Relaxed structures: Ba2BiNbO6

In Ba2BiNbO6, one Ba atom in 8 (site 2 of 2) was replaced by Ca, Sr or Pb. All runs used one cell of 40 atoms, in which the atoms and the lattice relaxed.

Ba2BiNbO6 (C2/c), relaxed in PBEsol:
{"group": "C2/c", "cell": {"a": 8.461, "b": 8.645, "c": 8.462, "beta": 90.0}, "sites": [["Ba", "4e", 0, 0.0005, 0.25], ["Ba", "4e", 0, 0.4996, 0.75], ["Bi", "4c", 0.25, 0.25, 0], ["Nb", "4d", 0.25, 0.25, 0.5], ["O", "8f", 0.0208, 0.2485, 0.5532], ["O", "8f", 0.1968, 0.2499, 0.2708], ["O", "8f", 0.2483, 0.4806, 0.5002]]}

Ba2BiNbO6 (C2/c), relaxed in HSE06:
{"group": "C2/c", "cell": {"a": 8.505, "b": 8.642, "c": 8.505, "beta": 90.01}, "sites": [["Ba", "4e", 0, 0.0003, 0.25], ["Ba", "4e", 0, 0.4997, 0.75], ["Bi", "4c", 0.25, 0.25, 0], ["Nb", "4d", 0.25, 0.25, 0.5], ["O", "8f", 0.021, 0.2488, 0.5468], ["O", "8f", 0.2032, 0.2499, 0.271], ["O", "8f", 0.2487, 0.4802, 0.5001]]}

Ba2BiNbO6 (C2/c), relaxed in HISS:
{"group": "C2/c", "cell": {"a": 8.475, "b": 8.61, "c": 8.476, "beta": 90.01}, "sites": [["Ba", "4e", 0, 0.0003, 0.25], ["Ba", "4e", 0, 0.4998, 0.75], ["Bi", "4c", 0.25, 0.25, 0], ["Nb", "4d", 0.25, 0.25, 0.5], ["O", "8f", 0.0209, 0.249, 0.5451], ["O", "8f", 0.2048, 0.2499, 0.2709], ["O", "8f", 0.249, 0.4801, 0.5001]]}

Ca substituting for Ba (site 2 of 2) in Ba2BiNbO6 (C2/c), 1 in 8, relaxed in PBEsol:
{"group": "C2", "cell": {"a": 18.949, "b": 8.586, "c": 8.419, "beta": 116.37}, "sites": [["Ba", "2a", 0, 0.3832, 0], ["Ba", "2a", 0, 0.8945, 0], ["Ba", "2b", 0, 0.8566, 0.5], ["Ba", "4c", 0.248, 0.8621, 0.7498], ["Ba", "4c", 0.25, 0.3693, 0.7497], ["Bi", "4c", 0.1216, 0.1332, 0.8649], ["Bi", "4c", 0.1225, 0.6144, 0.3727], ["Ca", "2b", 0, 0.3819, 0.5], ["Nb", "4c", 0.1233, 0.6189, 0.8747], ["Nb", "4c", 0.1242, 0.1304, 0.3783], ["O", "4c", 0.008, 0.576, 0.7001], ["O", "4c", 0.008, 0.1441, 0.2138], ["O", "4c", 0.0944, 0.6444, 0.0692], ["O", "4c", 0.0997, 0.1947, 0.5776], ["O", "4c", 0.1108, 0.8421, 0.8329], ["O", "4c", 0.116, 0.91, 0.4098], ["O", "4c", 0.1335, 0.3842, 0.9181], ["O", "4c", 0.1352, 0.3663, 0.3441], ["O", "4c", 0.1426, 0.1004, 0.1645], ["O", "4c", 0.1464, 0.5941, 0.6628], ["O", "4c", 0.2363, 0.6319, 0.0294], ["O", "4c", 0.2379, 0.1255, 0.5374]]}

Ca substituting for Ba (site 2 of 2) in Ba2BiNbO6 (C2/c), 1 in 8, relaxed in HSE06:
{"group": "C2", "cell": {"a": 19.095, "b": 8.672, "c": 8.495, "beta": 116.4}, "sites": [["Ba", "2a", 0, 0.3702, 0], ["Ba", "2a", 0, 0.8554, 0], ["Ba", "2b", 0, 0.9032, 0.5], ["Ba", "4c", 0.249, 0.8871, 0.7481], ["Ba", "4c", 0.2496, 0.3785, 0.7473], ["Bi", "4c", 0.1177, 0.6087, 0.3838], ["Bi", "4c", 0.1198, 0.1423, 0.8633], ["Ca", "2b", 0, 0.3701, 0.5], ["Nb", "4c", 0.1223, 0.1301, 0.3672], ["Nb", "4c", 0.1256, 0.6211, 0.8679], ["O", "4c", 0.0052, 0.1803, 0.3109], ["O", "4c", 0.0066, 0.5963, 0.7859], ["O", "4c", 0.0924, 0.1137, 0.1208], ["O", "4c", 0.1021, 0.5489, 0.6148], ["O", "4c", 0.1061, 0.916, 0.3813], ["O", "4c", 0.1141, 0.8314, 0.8081], ["O", "4c", 0.1338, 0.3702, 0.3509], ["O", "4c", 0.1369, 0.3793, 0.9203], ["O", "4c", 0.1384, 0.6495, 0.103], ["O", "4c", 0.1428, 0.1584, 0.628], ["O", "4c", 0.232, 0.117, 0.4405], ["O", "4c", 0.2353, 0.6218, 0.9307]]}

Ca substituting for Ba (site 2 of 2) in Ba2BiNbO6 (C2/c), 1 in 8, relaxed in HISS:
{"group": "C2", "cell": {"a": 18.998, "b": 8.657, "c": 8.463, "beta": 116.45}, "sites": [["Ba", "2a", 0, 0.3768, 0], ["Ba", "2a", 0, 0.8926, 0], ["Ba", "2b", 0, 0.8443, 0.5], ["Ba", "4c", 0.2479, 0.8633, 0.7481], ["Ba", "4c", 0.2488, 0.8722, 0.2486], ["Bi", "4c", 0.1191, 0.142, 0.8534], ["Bi", "4c", 0.1193, 0.607, 0.3765], ["Ca", "2b", 0, 0.3726, 0.5], ["Nb", "4c", 0.1218, 0.6176, 0.8769], ["Nb", "4c", 0.1251, 0.1315, 0.3838], ["O", "4c", 0.0057, 0.5643, 0.6994], ["O", "4c", 0.0061, 0.162, 0.2382], ["O", "4c", 0.092, 0.6315, 0.0639], ["O", "4c", 0.1038, 0.8307, 0.8321], ["O", "4c", 0.1063, 0.2029, 0.595], ["O", "4c", 0.1133, 0.9219, 0.4194], ["O", "4c", 0.134, 0.1037, 0.1692], ["O", "4c", 0.1357, 0.3778, 0.9178], ["O", "4c", 0.138, 0.3728, 0.3563], ["O", "4c", 0.1434, 0.5928, 0.6581], ["O", "4c", 0.2317, 0.6343, 0.0241], ["O", "4c", 0.2359, 0.1283, 0.534]]}

Sr substituting for Ba (site 2 of 2) in Ba2BiNbO6 (C2/c), 1 in 8, relaxed in PBEsol:
{"group": "C2", "cell": {"a": 18.956, "b": 8.587, "c": 8.45, "beta": 116.34}, "sites": [["Ba", "2a", 0, 0.3662, 0], ["Ba", "2a", 0, 0.8601, 0], ["Ba", "2b", 0, 0.8757, 0.5], ["Ba", "4c", 0.2496, 0.8836, 0.7484], ["Ba", "4c", 0.2496, 0.382, 0.7498], ["Bi", "4c", 0.1232, 0.6199, 0.3756], ["Bi", "4c", 0.1236, 0.1303, 0.8726], ["Nb", "4c", 0.1237, 0.1275, 0.3735], ["Nb", "4c", 0.1246, 0.6225, 0.8722], ["O", "4c", 0.0083, 0.1522, 0.3108], ["O", "4c", 0.0088, 0.6129, 0.8058], ["O", "4c", 0.0976, 0.1033, 0.1222], ["O", "4c", 0.0999, 0.5805, 0.6202], ["O", "4c", 0.1177, 0.9023, 0.3984], ["O", "4c", 0.1177, 0.8474, 0.8345], ["O", "4c", 0.1292, 0.3619, 0.35], ["O", "4c", 0.1312, 0.3881, 0.9122], ["O", "4c", 0.1461, 0.648, 0.1239], ["O", "4c", 0.1462, 0.1556, 0.6288], ["O", "4c", 0.2376, 0.1209, 0.4429], ["O", "4c", 0.2382, 0.6262, 0.9375], ["Sr", "2b", 0, 0.3677, 0.5]]}

Sr substituting for Ba (site 2 of 2) in Ba2BiNbO6 (C2/c), 1 in 8, relaxed in HSE06:
{"group": "C2", "cell": {"a": 19.098, "b": 8.651, "c": 8.516, "beta": 116.34}, "sites": [["Ba", "2a", 0, 0.3679, 0], ["Ba", "2a", 0, 0.8592, 0], ["Ba", "2b", 0, 0.8771, 0.5], ["Ba", "4c", 0.2494, 0.3809, 0.7485], ["Ba", "4c", 0.2495, 0.3818, 0.2505], ["Bi", "4c", 0.1199, 0.6128, 0.3785], ["Bi", "4c", 0.1205, 0.1371, 0.8616], ["Nb", "4c", 0.1226, 0.1262, 0.3701], ["Nb", "4c", 0.1259, 0.6237, 0.8709], ["O", "4c", 0.0056, 0.1606, 0.3066], ["O", "4c", 0.0067, 0.604, 0.7883], ["O", "4c", 0.095, 0.1095, 0.125], ["O", "4c", 0.103, 0.5767, 0.6147], ["O", "4c", 0.1129, 0.9099, 0.395], ["O", "4c", 0.1148, 0.8399, 0.8252], ["O", "4c", 0.13, 0.3667, 0.3538], ["O", "4c", 0.1324, 0.3832, 0.9058], ["O", "4c", 0.1412, 0.6443, 0.1087], ["O", "4c", 0.1428, 0.1596, 0.6285], ["O", "4c", 0.2332, 0.1195, 0.4413], ["O", "4c", 0.2356, 0.6254, 0.9323], ["Sr", "2b", 0, 0.3721, 0.5]]}

Sr substituting for Ba (site 2 of 2) in Ba2BiNbO6 (C2/c), 1 in 8, relaxed in HISS:
{"group": "C2", "cell": {"a": 19.015, "b": 8.63, "c": 8.501, "beta": 116.43}, "sites": [["Ba", "2a", 0, 0.3701, 0], ["Ba", "2a", 0, 0.8602, 0], ["Ba", "2b", 0, 0.8778, 0.5], ["Ba", "4c", 0.2495, 0.8802, 0.2491], ["Ba", "4c", 0.2499, 0.3819, 0.251], ["Bi", "4c", 0.1198, 0.1381, 0.8592], ["Bi", "4c", 0.1202, 0.6125, 0.3789], ["Nb", "4c", 0.1221, 0.1275, 0.3696], ["Nb", "4c", 0.1255, 0.6226, 0.8694], ["O", "4c", 0.0052, 0.1635, 0.3088], ["O", "4c", 0.0059, 0.5988, 0.7822], ["O", "4c", 0.0938, 0.1141, 0.1257], ["O", "4c", 0.104, 0.5792, 0.6143], ["O", "4c", 0.1109, 0.9115, 0.3907], ["O", "4c", 0.1132, 0.8382, 0.8271], ["O", "4c", 0.1308, 0.3679, 0.3594], ["O", "4c", 0.1329, 0.3817, 0.9013], ["O", "4c", 0.1392, 0.639, 0.106], ["O", "4c", 0.1436, 0.1562, 0.631], ["O", "4c", 0.2323, 0.1182, 0.4396], ["O", "4c", 0.2351, 0.6265, 0.9332], ["Sr", "2b", 0, 0.3765, 0.5]]}

Pb substituting for Ba (site 2 of 2) in Ba2BiNbO6 (C2/c), 1 in 8, relaxed in PBEsol (doubtful: the result may have an error that comes from the set-up or the analysis):
40
Lattice="8.5713 0.0531 -0.125 -0.0532 -8.5079 -0.0064 -4.134 4.2213 -8.4718" pbc="T T T"
Bi 2.248 -2.041 -8.56
Nb 2.249 2.084 -8.564
O 4.429 -1.563 -8.517
O 1.706 0.13 -8.476
Bi -2.012 2.055 -8.472
Nb -2.05 -2.201 -8.426
O -2.627 -4.013 -8.274
O 0.169 2.441 -8.271
O 2.394 2.185 -6.565
O -2.002 -1.852 -6.51
Ba 0.171 -4.269 -6.362
O 2.19 -2.086 -6.373
Ba 0.056 0.005 -6.407
Ba 4.385 0.01 -6.378
Ba 4.263 -4.257 -6.347
O -2.211 1.719 -6.264
O -1.949 -4.499 -4.776
O 4.336 -2.255 -4.556
O -0.015 1.875 -4.572
O 2.151 -3.992 -4.409
O 2.635 -0.076 -4.385
Nb -2.067 -6.374 -4.283
Nb 2.236 -2.057 -4.296
Bi 6.502 -2.123 -4.309
O 0.382 -1.678 -4.256
Bi 2.204 2.112 -4.28
O 4.578 -6.142 -4.13
O 6.372 0.172 -4.075
O 6.914 -6.038 -2.503
O 2.553 -2.008 -2.394
Ba 4.241 -4.17 -2.221
Ba 4.372 -0.048 -2.224
Ba -0.02 0.045 -2.129
O 5.983 -2.166 -2.025
O 1.713 -6.467 -1.94
Pb 0.153 -4.545 -1.845
O 2.38 -4.373 -0.279
O 8.223 -2.63 -0.281
O 6.723 -0.205 -0.199
O 3.932 -6.794 -0.142

Pb substituting for Ba (site 2 of 2) in Ba2BiNbO6 (C2/c), 1 in 8, relaxed in HSE06 (doubtful: the result may have an error that comes from the set-up or the analysis):
40
Lattice="8.728 0.0386 -0.1701 -0.0385 -8.6367 0.0272 -4.1726 4.3261 -8.4547" pbc="T T T"
Nb 2.339 2.128 -8.563
Bi 2.369 -1.939 -8.531
O 4.474 -1.458 -8.53
O 2.544 4.024 -8.514
Nb -2.08 -2.189 -8.376
Bi -1.966 2.035 -8.449
O 0.133 2.425 -8.282
O -2.714 -3.932 -8.219
O -2.081 -1.779 -6.479
O 2.339 2.08 -6.525
Ba 0.271 -4.324 -6.396
O 2.346 -1.905 -6.389
Ba 0.108 0.008 -6.435
Ba 4.379 -4.31 -6.33
Ba 4.496 0.071 -6.338
O -2.097 1.661 -6.264
O -1.842 -4.649 -4.804
O 4.499 -2.234 -4.561
O 2.27 -3.939 -4.541
O 0.093 1.815 -4.517
Nb 2.308 -2.055 -4.307
Bi 6.611 -2.05 -4.348
O 0.493 -1.684 -4.269
O 2.713 -0.002 -4.277
Bi 2.213 2.085 -4.317
Nb -1.993 2.208 -4.316
O 4.82 -6.259 -4.241
O 6.531 0.095 -4.068
O 7.124 -6.171 -2.561
O 2.668 -2.063 -2.435
Ba 4.318 -4.198 -2.263
Ba 4.493 -0.073 -2.192
Ba -0.009 0.069 -2.131
O 6.109 -2.188 -2.012
O 1.658 -6.499 -1.876
Pb 0.144 -4.682 -1.867
O 2.439 -4.399 -0.287
O 8.299 -2.642 -0.199
O 3.909 -6.892 -0.081
O 5.936 -4.218 -0.108

Pb substituting for Ba (site 2 of 2) in Ba2BiNbO6 (C2/c), 1 in 8, relaxed in HISS (doubtful: the result may have an error that comes from the set-up or the analysis):
40
Lattice="8.684 0.0432 -0.1878 -0.0429 -8.6085 0.0347 -4.1311 4.3172 -8.4259" pbc="T T T"
O 4.115 1.708 -8.592
Bi 2.38 -1.927 -8.506
O 4.463 -1.43 -8.517
Nb 2.327 2.126 -8.538
O 2.52 4.015 -8.457
Bi -1.94 2.029 -8.421
Nb -2.068 -2.163 -8.34
O 0.147 2.4 -8.262
O -2.687 -3.904 -8.175
O 2.32 2.06 -6.487
Ba 0.278 -4.29 -6.379
O 2.361 -1.877 -6.391
O -2.064 -1.763 -6.437
Ba 0.131 0.009 -6.421
Ba 4.366 -4.318 -6.323
Ba 4.483 0.094 -6.326
O -2.053 1.664 -6.26
O -1.833 -4.64 -4.785
O 2.287 -3.909 -4.551
O 4.489 -2.195 -4.554
O 0.11 1.812 -4.498
Bi 6.592 -2.035 -4.368
Nb 2.321 -2.039 -4.309
O 0.508 -1.683 -4.29
O 2.688 0.017 -4.269
Bi 2.212 2.083 -4.314
Nb -1.956 2.193 -4.307
O 4.813 -6.258 -4.249
O 6.523 0.096 -4.085
O 7.105 -6.138 -2.571
O 2.663 -2.046 -2.446
Ba 4.302 -4.188 -2.275
Ba 4.483 -0.053 -2.193
Ba 0.014 0.036 -2.127
O 6.083 -2.165 -2.003
O 1.62 -6.477 -1.852
Pb 0.131 -4.676 -1.865
O 2.42 -4.382 -0.278
O 3.872 -6.851 -0.071
O 5.916 -4.21 -0.125
